Relaxed structures: Ge2Sn3

One point defect at a time was put into Ge2Sn3: Ge-on-Sn antisite (next to 3 Ge and 1 Sn); Sn vacancy (next to 4 Sn). The perfect cell has 30 atoms. Its lattice was held, and the atoms relaxed.

Ge2Sn3 (C2/m), relaxed in r2SCAN:
{"group": "C2/m", "cell": {"a": 7.618, "b": 4.398, "c": 18.146, "beta": 98.04}, "sites": [["Ge", "4i", 0.0229, 0.5, 0.5686], ["Ge", "4i", 0.0787, 0, 0.236], ["Sn", "4i", 0.128, 0, 0.3839], ["Sn", "4i", 0.1768, 0.5, 0.0304], ["Sn", "4i", 0.2294, 0.5, 0.1881]]}

Ge2Sn3 (C2/m), relaxed in PBE:
{"group": "C2/m", "cell": {"a": 7.723, "b": 4.459, "c": 18.409, "beta": 98.04}, "sites": [["Ge", "4i", 0.0229, 0.5, 0.5687], ["Ge", "4i", 0.0787, 0, 0.2358], ["Sn", "4i", 0.1279, 0, 0.3838], ["Sn", "4i", 0.1769, 0.5, 0.0305], ["Sn", "4i", 0.2293, 0.5, 0.1882]]}

Ge2Sn3 (started in C2/m), relaxed in r2SCAN+D3(BJ):
{"group": "R-3m", "cell": {"a": 4.378, "c": 53.665}, "sites": [["Ge", "6c", 0, 0, 0.0229], ["Ge", "6c", 0, 0, 0.4213], ["Sn", "6c", 0, 0, 0.1768], ["Sn", "6c", 0, 0, 0.2294], ["Sn", "6c", 0, 0, 0.372]]}

A neutral Ge-on-Sn antisite (next to 3 Ge and 1 Sn) in Ge2Sn3 (C2/m), 30-atom cell, relaxed in r2SCAN:
30
Lattice="-6.5976 -3.8091 0 6.5976 -3.8091 0 2.1992 1.2697 17.9675" pbc="T T T"
Sn -4.397 -2.575 0.51
Sn 0.029 -2.522 0.509
Sn 4.368 -2.52 0.51
Sn -4.397 -2.555 3.357
Sn 0.01 -2.533 3.356
Sn 4.386 -2.53 3.357
Ge -2.192 -3.805 4.239
Ge 2.199 -3.818 4.226
Ge 6.59 -3.805 4.226
Sn -2.196 -3.807 6.911
Sn 2.199 -3.813 6.893
Sn 6.594 -3.807 6.893
Ge 0.006 -5.083 7.768
Ge 4.398 -5.071 7.768
Ge 2.193 -1.274 7.757
Ge 0.01 -5.084 10.241
Ge 4.398 -5.068 10.241
Ge 2.19 -1.275 10.233
Sn -4.381 -2.551 11.105
Sn -0.016 -2.549 11.105
Sn 4.397 -2.519 11.105
Ge -4.297 -2.598 13.777
Ge -0.1 -2.597 13.778
Ge 4.398 -2.422 13.777
Ge -2.199 -3.809 14.567
Sn 2.2 -3.81 14.595
Sn 6.597 -3.808 14.595
Sn -2.199 -3.809 17.266
Sn 2.2 -3.81 17.425
Sn 6.598 -3.808 17.425

A neutral Ge-on-Sn antisite (next to 3 Ge and 1 Sn) in Ge2Sn3 (C2/m), 30-atom cell, relaxed in PBE:
30
Lattice="-6.6886 -3.8616 0 6.6886 -3.8616 0 2.2295 1.2872 18.2276" pbc="T T T"
Sn -4.458 -2.61 0.519
Sn 0.029 -2.558 0.519
Sn 4.429 -2.556 0.519
Sn -4.457 -2.589 3.406
Sn 0.011 -2.568 3.406
Sn 4.448 -2.565 3.406
Ge -2.223 -3.858 4.298
Ge 2.229 -3.87 4.285
Ge 6.681 -3.858 4.285
Sn -2.225 -3.859 7.01
Sn 2.23 -3.865 6.992
Sn 6.686 -3.859 6.992
Ge 0.006 -5.153 7.877
Ge 4.459 -5.142 7.877
Ge 2.223 -1.291 7.867
Ge 0.01 -5.154 10.389
Ge 4.46 -5.138 10.389
Ge 2.22 -1.292 10.381
Sn -4.443 -2.586 11.268
Sn -0.017 -2.584 11.268
Sn 4.457 -2.555 11.268
Ge -4.358 -2.633 13.979
Ge -0.099 -2.632 13.98
Ge 4.459 -2.458 13.979
Ge -2.231 -3.862 14.777
Sn 2.229 -3.863 14.805
Sn -0.001 0 14.805
Sn -2.229 -3.861 17.517
Sn 2.231 -3.862 17.675
Sn 6.689 -3.86 17.675

A neutral Ge-on-Sn antisite (next to 3 Ge and 1 Sn) in Ge2Sn3 (C2/m), 30-atom cell, relaxed in r2SCAN+D3(BJ):
30
Lattice="-6.5666 -3.7912 0 6.5666 -3.7912 0 2.1889 1.2637 17.8885" pbc="T T T"
Sn -4.376 -2.564 0.51
Sn 0.03 -2.51 0.509
Sn 4.347 -2.508 0.51
Sn -4.376 -2.543 3.342
Sn 0.01 -2.521 3.342
Sn 4.365 -2.518 3.342
Ge -2.181 -3.787 4.221
Ge 2.189 -3.8 4.207
Ge 6.559 -3.787 4.207
Sn -2.185 -3.789 6.881
Sn 2.189 -3.796 6.862
Sn 6.563 -3.789 6.862
Ge 0.006 -5.059 7.733
Ge 4.378 -5.047 7.733
Ge 2.182 -1.268 7.722
Ge 0.01 -5.061 10.197
Ge 4.378 -5.044 10.197
Ge 2.179 -1.269 10.188
Sn -4.361 -2.539 11.056
Sn -0.016 -2.537 11.057
Sn 4.377 -2.507 11.056
Ge -4.277 -2.586 13.717
Ge -0.099 -2.585 13.718
Ge 4.377 -2.411 13.717
Ge -2.189 -3.791 14.502
Sn 2.189 -3.792 14.53
Sn 6.566 -3.791 14.53
Sn -2.189 -3.791 17.187
Sn 2.19 -3.792 17.347
Sn 6.567 -3.79 17.347

A neutral Sn vacancy (next to 4 Sn) in Ge2Sn3 (C2/m), 30-atom cell, relaxed in r2SCAN:
29
Lattice="-6.5976 -3.8091 0 6.5976 -3.8091 0 2.1992 1.2697 17.9675" pbc="T T T"
Sn -4.391 -3.107 0.365
Sn 0.502 -2.25 0.35
Sn 3.911 -2.249 0.365
Sn 0.028 -2.523 3.243
Sn -4.394 -2.564 3.25
Sn 4.379 -2.523 3.25
Ge -2.186 -3.802 4.164
Ge 2.203 -3.814 4.162
Ge 6.595 -3.804 4.162
Sn -2.185 -3.801 6.849
Sn 2.199 -3.824 6.843
Sn 6.584 -3.802 6.843
Ge 2.196 -1.272 7.728
Ge 0.004 -5.08 7.764
Ge 4.399 -5.075 7.764
Ge 0 -5.081 10.247
Ge 4.396 -5.078 10.247
Ge 2.193 -1.274 10.222
Sn -4.388 -2.552 11.141
Sn -0.013 -2.547 11.145
Sn 4.392 -2.524 11.141
Ge -4.394 -2.551 13.83
Ge -0.018 -2.55 13.836
Ge 4.391 -2.529 13.83
Sn 2.195 -3.814 14.696
Sn 6.591 -3.811 14.696
Sn -2.209 -3.815 14.815
Sn 2.204 -3.809 17.572
Sn 6.6 -3.805 17.572

A neutral Sn vacancy (next to 4 Sn) in Ge2Sn3 (C2/m), 30-atom cell, relaxed in PBE:
29
Lattice="-6.6886 -3.8616 0 6.6886 -3.8616 0 2.2295 1.2872 18.2276" pbc="T T T"
Sn 0.523 -2.273 0.335
Sn -4.45 -3.163 0.354
Sn 3.954 -2.273 0.354
Sn -4.453 -2.596 3.283
Sn 0.028 -2.558 3.273
Sn 4.443 -2.558 3.283
Ge -2.217 -3.855 4.216
Ge 2.234 -3.862 4.213
Ge 6.691 -3.857 4.213
Sn -2.215 -3.853 6.945
Sn 2.229 -3.877 6.937
Sn 6.676 -3.854 6.937
Ge 2.226 -1.289 7.839
Ge 0.005 -5.15 7.876
Ge 4.461 -5.144 7.876
Ge 0 -5.152 10.399
Ge 4.456 -5.147 10.399
Ge 2.221 -1.292 10.374
Sn -4.447 -2.589 11.309
Sn -0.015 -2.583 11.312
Sn 4.452 -2.557 11.309
Ge -4.459 -2.585 14.04
Ge -0.019 -2.585 14.048
Ge 4.45 -2.569 14.04
Sn 2.223 -3.867 14.926
Sn 6.68 -3.864 14.926
Sn -2.242 -3.869 15.039
Sn 2.235 -3.861 17.844
Sn 6.692 -3.858 17.844

A neutral Sn vacancy (next to 4 Sn) in Ge2Sn3 (C2/m), 30-atom cell, relaxed in r2SCAN+D3(BJ):
29
Lattice="-6.5666 -3.7912 0 6.5666 -3.7912 0 2.1889 1.2637 17.8885" pbc="T T T"
Sn 0.502 -2.238 0.341
Sn -4.368 -3.096 0.358
Sn 3.89 -2.235 0.358
Sn -4.373 -2.551 3.231
Sn 0.027 -2.512 3.222
Sn 4.36 -2.511 3.231
Ge -2.176 -3.784 4.143
Ge 2.192 -3.796 4.139
Ge 6.564 -3.786 4.139
Sn -2.174 -3.783 6.818
Sn 2.189 -3.806 6.811
Sn 6.553 -3.784 6.811
Ge 0.004 -5.056 7.73
Ge 4.379 -5.051 7.73
Ge 2.186 -1.266 7.692
Ge 0.001 -5.058 10.204
Ge 4.375 -5.052 10.204
Ge 2.181 -1.268 10.178
Sn -4.367 -2.541 11.096
Sn -0.013 -2.535 11.1
Sn 4.372 -2.511 11.096
Ge -4.365 -2.544 13.773
Ge -0.027 -2.543 13.78
Ge 4.37 -2.509 13.773
Sn 2.184 -3.797 14.624
Sn 6.56 -3.793 14.624
Sn -2.2 -3.797 14.803
Sn 2.195 -3.792 17.488
Sn 6.569 -3.786 17.488
